Relaxed structures: Cd5Hg3Te8

The amount of S in Cd5Hg3Te8 was varied, by putting it in place of one Te atom (next to 2 Cd and 2 Hg) in cells of 32 and 16 atoms. In each cell the atoms and the lattice relaxed.

Cd5Hg3Te8 (P-4), relaxed in PBEsol (our DFT code):
{"group": "P-4", "cell": {"a": 6.495, "c": 12.998}, "sites": [["Cd", "1a", 0, 0, 0], ["Cd", "1b", 0, 0, 0.5], ["Cd", "1d", 0.5, 0.5, 0.5], ["Cd", "2g", 0, 0.5, 0.2501], ["Hg", "1c", 0.5, 0.5, 0], ["Hg", "2g", 0, 0.5, 0.7498], ["Te", "4h", 0.249, 0.2499, 0.1251], ["Te", "4h", 0.2493, 0.7493, 0.3754]]}

Cd5Hg3Te8 (P-4), relaxed in vdW-DF3-opt1 (Quantum ESPRESSO):
{"group": "P-4", "cell": {"a": 6.539, "c": 13.089}, "sites": [["Cd", "1a", 0, 0, 0], ["Cd", "1b", 0, 0, 0.5], ["Cd", "1d", 0.5, 0.5, 0.5], ["Cd", "2g", 0, 0.5, 0.2502], ["Hg", "1c", 0.5, 0.5, 0], ["Hg", "2g", 0, 0.5, 0.7495], ["Te", "4h", 0.2481, 0.2499, 0.1252], ["Te", "4h", 0.2488, 0.7487, 0.3757]]}

Cd5Hg3Te8 (P-4), relaxed in HSEsol (our DFT code):
{"group": "P-4", "cell": {"a": 6.475, "c": 12.957}, "sites": [["Cd", "1a", 0, 0, 0], ["Cd", "1b", 0, 0, 0.5], ["Cd", "1d", 0.5, 0.5, 0.5], ["Cd", "2g", 0, 0.5, 0.25], ["Hg", "1c", 0.5, 0.5, 0], ["Hg", "2g", 0, 0.5, 0.7501], ["Te", "4h", 0.2498, 0.7499, 0.3751], ["Te", "4h", 0.2499, 0.2499, 0.125]]}

S substituting for Te (next to 2 Cd and 2 Hg) in Cd5Hg3Te8 (P-4), 6.25% S, relaxed in HSE06 (our DFT code):
32
Lattice="-6.527 6.5261 0.0021 -6.5265 -6.5257 0.0017 6.523 0.0002 13.0191" pbc="T T T"
Hg -9.78 3.251 0.018
Te -4.911 -4.953 1.576
Te -8.213 -1.619 1.588
Te -1.576 -1.618 1.577
Te -4.904 1.685 1.586
Cd -6.555 -3.285 3.181
Hg -3.231 0.038 3.182
Hg -9.82 -0.004 3.286
Cd -6.518 3.29 3.28
Te -4.894 -1.628 4.796
Te -8.158 1.637 4.889
Te -1.629 1.64 4.885
Te -4.899 4.896 4.973
Cd -3.277 -3.234 6.489
Cd -6.501 -0.01 6.487
Cd -0.029 0.031 6.582
Cd -3.236 3.238 6.586
Te -1.692 -1.615 8.189
Te -4.884 1.573 8.19
Te 1.636 1.685 8.179
Te -1.582 4.906 8.18
Hg -0.016 -3.275 9.75
Cd 3.269 0.013 9.775
Cd -3.397 -0.132 9.93
Hg 0.084 3.352 9.877
Te -1.626 -4.896 11.416
S -4.898 -1.648 11.393
Te 1.628 -1.636 11.392
Te -1.642 1.63 11.374
Hg -3.355 -3.173 12.912
Cd -6.4 -0.135 12.86
Cd -0.013 0.009 13.012

S substituting for Te (next to 2 Cd and 2 Hg) in Cd5Hg3Te8 (P-4), 6.25% S, relaxed in PBEsol (our DFT code):
32
Lattice="-6.4643 6.4636 0.0021 -6.4632 -6.4625 0.0012 6.4604 0.0004 12.8735" pbc="T T T"
Hg -9.687 3.219 0.021
Te -4.87 -4.911 1.558
Te -8.132 -1.603 1.571
Te -1.551 -1.602 1.56
Te -4.864 1.672 1.568
Cd -6.494 -3.255 3.141
Hg -3.198 0.041 3.144
Cd -6.453 3.26 3.249
Hg -9.728 -0.007 3.258
Te -4.849 -1.616 4.735
Te -8.076 1.625 4.839
Te -1.608 1.628 4.835
Te -4.855 4.843 4.932
Cd -3.247 -3.201 6.412
Cd -6.435 -0.013 6.409
Cd -0.029 0.033 6.513
Cd -3.202 3.205 6.518
Te -1.682 -1.595 8.094
Te -4.833 1.551 8.095
Te 1.624 1.669 8.085
Te -1.567 4.864 8.085
Hg -0.016 -3.244 9.636
Cd 3.239 0.014 9.663
Cd -3.363 -0.129 9.821
Hg 0.088 3.326 9.77
Te -1.626 1.61 11.243
Te -1.609 -4.853 11.291
S -4.85 -1.629 11.263
Te 1.613 -1.616 11.263
Cd -6.338 -0.135 12.71
Hg -3.329 -3.135 12.76
Cd -0.013 0.009 12.866

S substituting for Te (next to 2 Cd and 2 Hg) in Cd5Hg3Te8 (P-4), 6.25% S, relaxed in r2SCAN (our DFT code):
32
Lattice="-6.5286 6.5277 0.0017 -6.5278 -6.5269 0.0013 6.5253 0 13.0112" pbc="T T T"
Hg -9.783 3.252 0.024
Te -4.919 -4.96 1.575
Te -8.212 -1.617 1.589
Te -1.564 -1.618 1.575
Te -4.913 1.689 1.583
Cd -6.558 -3.287 3.175
Hg -3.227 0.044 3.173
Hg -9.827 -0.005 3.293
Cd -6.517 3.292 3.283
Te -4.896 -1.631 4.785
Te -8.156 1.641 4.891
Te -1.624 1.644 4.887
Te -4.903 4.891 4.983
Cd -3.28 -3.231 6.481
Cd -6.498 -0.014 6.477
Cd -0.03 0.033 6.584
Cd -3.234 3.236 6.588
Te -1.7 -1.611 8.181
Te -4.88 1.565 8.181
Te 1.641 1.685 8.171
Te -1.583 4.913 8.172
Hg -0.018 -3.277 9.736
Cd 3.27 0.013 9.769
Cd -3.399 -0.132 9.928
Hg 0.083 3.353 9.871
Te -1.624 -4.903 11.41
S -4.899 -1.642 11.383
Te 1.629 -1.634 11.383
Te -1.644 1.625 11.366
Cd -6.398 -0.138 12.842
Hg -3.354 -3.17 12.901
Cd -0.011 0.008 13.002

S substituting for Te (next to 2 Cd and 2 Hg) in Cd5Hg3Te8 (P-4), 6.25% S, relaxed in HSEsol (our DFT code):
32
Lattice="-6.4386 6.4378 0.0023 -6.4381 -6.4374 0.0018 6.4343 0.0003 12.8528" pbc="T T T"
Hg -9.649 3.207 0.021
Te -4.845 -4.89 1.556
Te -8.106 -1.599 1.567
Te -1.552 -1.597 1.557
Te -4.838 1.665 1.565
Cd -6.468 -3.242 3.137
Hg -3.187 0.039 3.138
Hg -9.688 -0.008 3.248
Cd -6.428 3.246 3.242
Te -4.828 -1.606 4.727
Te -8.048 1.615 4.827
Te -1.606 1.618 4.823
Te -4.833 4.828 4.916
Cd -3.235 -3.189 6.403
Cd -6.412 -0.013 6.401
Cd -0.03 0.033 6.501
Cd -3.19 3.193 6.506
Te -1.672 -1.593 8.084
Te -4.817 1.548 8.085
Te 1.613 1.665 8.076
Te -1.557 4.839 8.077
Hg -0.015 -3.23 9.623
Cd 3.225 0.012 9.647
Cd -3.348 -0.128 9.805
Hg 0.088 3.31 9.759
S -4.833 -1.627 11.248
Te 1.605 -1.614 11.247
Te -1.619 1.609 11.229
Te -1.605 -4.829 11.27
Hg -3.315 -3.127 12.739
Cd -6.317 -0.132 12.694
Cd -0.013 0.009 12.849

S substituting for Te (next to 2 Cd and 2 Hg) in Cd5Hg3Te8 (P-4), 12.5% S, relaxed in HSE06 (our DFT code):
16
Lattice="6.4835 -0.0008 -0.0054 -0.0008 6.4815 0.0005 -0.0108 0.001 12.9482" pbc="T T T"
Te 1.591 1.614 1.521
Te 4.861 4.889 1.522
Hg 3.241 0.037 3.19
Cd 6.461 3.246 3.179
Te 4.864 1.634 4.856
Te 1.619 4.866 4.852
Cd -0.002 0.022 6.519
Cd 3.256 3.246 6.524
Te 1.639 1.616 8.185
Te 4.851 4.892 8.182
Hg 0.064 3.314 9.803
Cd 3.111 6.359 9.887
Te 4.854 1.616 11.33
S 1.61 4.836 11.326
Cd 0.11 6.351 12.771
Hg 3.152 3.317 12.854

S substituting for Te (next to 2 Cd and 2 Hg) in Cd5Hg3Te8 (P-4), 12.5% S, relaxed in PBEsol (our DFT code):
16
Lattice="6.4182 -0.0013 -0.0056 -0.0013 6.4168 0.0012 -0.0113 0.0025 12.8138" pbc="T T T"
Te 1.565 1.594 1.504
Te 4.816 4.843 1.507
Cd 6.393 3.214 3.144
Hg 3.206 0.039 3.161
Te 4.82 1.622 4.811
Te 1.6 4.81 4.806
Cd 0.001 0.021 6.45
Cd 3.225 3.213 6.46
Te 1.626 1.595 8.098
Te 4.798 4.851 8.095
Hg 0.066 3.287 9.702
Cd 3.079 6.298 9.788
Te 4.805 1.597 11.213
S 1.594 4.788 11.206
Cd 0.108 6.285 12.633
Hg 3.113 3.29 12.719

S substituting for Te (next to 2 Cd and 2 Hg) in Cd5Hg3Te8 (P-4), 12.5% S, relaxed in r2SCAN (our DFT code):
16
Lattice="6.4844 -0.0014 -0.005 -0.0014 6.4819 0.0004 -0.0101 0.0007 12.9426" pbc="T T T"
Te 1.581 1.611 1.517
Te 4.867 4.894 1.522
Hg 3.24 0.045 3.191
Cd 6.459 3.246 3.175
Te 4.871 1.638 4.861
Te 1.618 4.86 4.852
Cd 0.003 0.019 6.515
Cd 3.259 3.247 6.524
Te 1.646 1.61 8.179
Te 4.848 4.899 8.178
Hg 0.06 3.309 9.791
Cd 3.11 6.359 9.891
Te 4.854 1.611 11.328
S 1.61 4.837 11.317
Cd 0.112 6.345 12.755
Hg 3.15 3.322 12.853

S substituting for Te (next to 2 Cd and 2 Hg) in Cd5Hg3Te8 (P-4), 12.5% S, relaxed in vdW-DF3-opt1 (Quantum ESPRESSO):
16
Lattice="6.4632 -0.0024 -0.0092 -0.0024 6.462 -0.0008 -0.0184 -0.0017 12.8956" pbc="T T T"
Te 1.57 1.606 1.51
Te 4.857 4.879 1.513
Hg 3.225 0.036 3.181
Cd 6.434 3.231 3.158
Te 4.855 1.634 4.843
Te 1.605 4.837 4.837
Cd -0.001 0.015 6.491
Cd 3.244 3.231 6.5
Te 1.637 1.6 8.146
Te 4.82 4.888 8.142
Hg 0.06 3.308 9.759
Cd 3.092 6.339 9.851
Te 4.833 1.6 11.282
S 1.598 4.823 11.273
Cd 0.103 6.323 12.706
Hg 3.125 3.313 12.795

S substituting for Te (next to 2 Cd and 2 Hg) in Cd5Hg3Te8 (P-4), 12.5% S, relaxed in HSEsol (our DFT code):
16
Lattice="6.3985 -0.0006 -0.0055 -0.0006 6.3967 0.0007 -0.011 0.0014 12.7768" pbc="T T T"
Te 1.569 1.592 1.5
Te 4.796 4.823 1.501
Hg 3.199 0.035 3.147
Cd 6.376 3.203 3.136
Te 4.8 1.613 4.791
Te 1.597 4.801 4.788
Cd -0.003 0.021 6.432
Cd 3.214 3.202 6.438
Te 1.616 1.595 8.077
Te 4.789 4.827 8.075
Hg 0.07 3.276 9.682
Cd 3.073 6.278 9.753
Te 4.79 1.596 11.179
S 1.59 4.773 11.177
Cd 0.105 6.27 12.605
Hg 3.104 3.277 12.677
